Relaxed structures: PtNiS2

Biaxial strain was applied to PtNiS2 in the (001) plane. Positive strain is tensile. Indices refer to the conventional cell of the ordered crystal (Pmmm). On the tetragonal axes of the simpler crystal in which Ni and Pt aren't told apart, (001) is of the type {001}. The atoms and the rest of the lattice relaxed, so that the only stress is the imposed one.

PtNiS2 (Pmmm), relaxed in PBEsol (VASP):
{"group": "Pmmm", "cell": {"a": 3.25, "b": 3.489, "c": 5.901}, "sites": [["Ni", "1d", 0.5, 0, 0.5], ["Pt", "1e", 0, 0.5, 0], ["S", "2q", 0, 0, 0.2582]]}

PtNiS2 (Pmmm), -3% biaxial strain in the (001) plane, relaxed in PBEsol (VASP):
{"group": "Pmmm", "cell": {"a": 3.153, "b": 3.385, "c": 6.056}, "sites": [["Ni", "1d", 0.5, 0, 0.5], ["Pt", "1e", 0, 0.5, 0], ["S", "2q", 0, 0, 0.259]]}

PtNiS2 (Pmmm), -1.5% biaxial strain in the (001) plane, relaxed in PBEsol (VASP):
{"group": "Pmmm", "cell": {"a": 3.202, "b": 3.437, "c": 5.977}, "sites": [["Ni", "1d", 0.5, 0, 0.5], ["Pt", "1e", 0, 0.5, 0], ["S", "2q", 0, 0, 0.2586]]}

PtNiS2 (Pmmm), +1.5% biaxial strain in the (001) plane, relaxed in PBEsol (VASP):
{"group": "Pmmm", "cell": {"a": 3.299, "b": 3.542, "c": 5.829}, "sites": [["Ni", "1d", 0.5, 0, 0.5], ["Pt", "1e", 0, 0.5, 0], ["S", "2q", 0, 0, 0.2578]]}

PtNiS2 (Pmmm), +3% biaxial strain in the (001) plane, relaxed in PBEsol (VASP):
{"group": "Pmmm", "cell": {"a": 3.348, "b": 3.594, "c": 5.761}, "sites": [["Ni", "1d", 0.5, 0, 0.5], ["Pt", "1e", 0, 0.5, 0], ["S", "2q", 0, 0, 0.2574]]}

PtNiS2 (Pmmm), +3% biaxial strain in the (001) plane, other dimensions held, relaxed in PBEsol (VASP):
{"group": "Pmmm", "cell": {"a": 3.348, "b": 3.594, "c": 5.901}, "sites": [["Ni", "1d", 0.5, 0, 0.5], ["Pt", "1e", 0, 0.5, 0], ["S", "2q", 0, 0, 0.257]]}
